Relaxed structures: Ag3Cu4

The amount of Zn in Ag3Cu4 was varied, by putting it in place of one Cu atom (site 2 of 4) in cells of 35, 14 and 7 atoms. In each cell the atoms and the lattice relaxed.

Ag3Cu4 (I4mm), relaxed in PBEsol (VASP):
{"group": "I4mm", "cell": {"a": 2.771, "c": 24.916}, "sites": [["Ag", "2a", 0, 0, 0.1585], ["Ag", "2a", 0, 0, 0.3056], ["Ag", "2a", 0, 0, 0.5729], ["Cu", "2a", 0, 0, 0.4394], ["Cu", "2a", 0, 0, 0.732], ["Cu", "2a", 0, 0, 0.8794], ["Cu", "2a", 0, 0, 0.9993]]}

Zn substituting for Cu (site 2 of 4) in Ag3Cu4 (I4mm), 5% Zn, relaxed in r2SCAN (VASP):
{"group": "I4", "cell": {"a": 6.292, "c": 24.876}, "sites": [["Ag", "2a", 0, 0, 0.1725], ["Ag", "2a", 0, 0, 0.7584], ["Ag", "2a", 0, 0, 0.906], ["Ag", "8c", 0.0996, 0.6999, 0.6721], ["Ag", "8c", 0.0998, 0.6999, 0.2588], ["Ag", "8c", 0.1001, 0.6989, 0.4055], ["Cu", "2a", 0, 0, 0.0395], ["Cu", "2a", 0, 0, 0.3321], ["Cu", "2a", 0, 0, 0.5984], ["Cu", "8c", 0.1, 0.7013, 0.9801], ["Cu", "8c", 0.1001, 0.6965, 0.5398], ["Cu", "8c", 0.1001, 0.7011, 0.832], ["Cu", "8c", 0.1011, 0.7014, 0.0988], ["Zn", "2a", 0, 0, 0.4804]]}

Zn substituting for Cu (site 2 of 4) in Ag3Cu4 (I4mm), 5% Zn, relaxed in PBEsol (VASP):
{"group": "I4", "cell": {"a": 6.225, "c": 24.788}, "sites": [["Ag", "2a", 0, 0, 0.1735], ["Ag", "2a", 0, 0, 0.7582], ["Ag", "2a", 0, 0, 0.9052], ["Ag", "8c", 0.0996, 0.6999, 0.6731], ["Ag", "8c", 0.0999, 0.6999, 0.2585], ["Ag", "8c", 0.1002, 0.6989, 0.4049], ["Cu", "2a", 0, 0, 0.0398], ["Cu", "2a", 0, 0, 0.3315], ["Cu", "2a", 0, 0, 0.5996], ["Cu", "8c", 0.0995, 0.7014, 0.9793], ["Cu", "8c", 0.1, 0.7008, 0.8315], ["Cu", "8c", 0.1001, 0.6969, 0.54], ["Cu", "8c", 0.101, 0.7012, 0.1], ["Zn", "2a", 0, 0, 0.4793]]}

Zn substituting for Cu (site 2 of 4) in Ag3Cu4 (I4mm), 12.5% Zn, relaxed in r2SCAN (VASP):
14
Lattice="-2.8246 2.8246 0 -2.829 -2.829 0 1.4145 1.4145 12.4021" pbc="T T T"
Cu -2.827 -0.002 0.021
Cu 0 0 0.009
Cu -1.415 -1.415 1.471
Cu -1.412 1.412 1.469
Cu -2.827 -0.002 2.963
Zn 0 0 2.978
Ag -1.415 -1.415 4.845
Ag -1.412 1.412 4.846
Cu -2.827 -0.002 6.662
Cu 0 0 6.667
Ag -1.415 -1.415 8.469
Ag -1.412 1.412 8.471
Ag -2.827 -0.002 10.607
Ag 0 0 10.608

Zn substituting for Cu (site 2 of 4) in Ag3Cu4 (I4mm), 12.5% Zn, relaxed in PBEsol (VASP):
14
Lattice="-2.773 2.773 0 -2.7721 -2.7721 0 1.3861 1.3861 12.5806" pbc="T T T"
Cu -1.386 -1.386 1.486
Cu -1.386 1.386 1.484
Cu -2.773 0 3.037
Zn 0 0 3.055
Ag -1.386 -1.386 4.939
Ag -1.386 1.386 4.94
Cu -2.773 0 6.775
Cu 0 0 6.781
Ag -1.386 -1.386 8.599
Ag -1.386 1.386 8.602
Ag -2.773 0 10.725
Ag 0 0 10.727
Cu -1.386 -1.386 12.547
Cu -1.386 1.386 12.56

Zn substituting for Cu (site 2 of 4) in Ag3Cu4 (I4mm), 25% Zn, relaxed in r2SCAN (VASP):
7
Lattice="0 -2.8487 0 -2.8487 0 0 1.4244 -1.4244 -12.3417" pbc="T T T"
Cu 0 -2.849 -10.905
Zn -1.424 -1.424 -9.388
Ag 0 -2.849 -7.492
Cu -1.424 -1.424 -5.693
Ag 0 -2.849 -3.909
Ag -1.424 -1.424 -1.79
Cu 0 0 0

Zn substituting for Cu (site 2 of 4) in Ag3Cu4 (I4mm), 25% Zn, relaxed in PBEsol (VASP):
7
Lattice="0 -2.8157 0 -2.8157 0 0 1.4078 -1.4078 -12.3255" pbc="T T T"
Cu 0 -2.816 -10.894
Zn -1.408 -1.408 -9.356
Ag 0 -2.816 -7.47
Cu -1.408 -1.408 -5.674
Ag 0 -2.816 -3.894
Ag -1.408 -1.408 -1.809
Cu 0 -2.816 -0.028
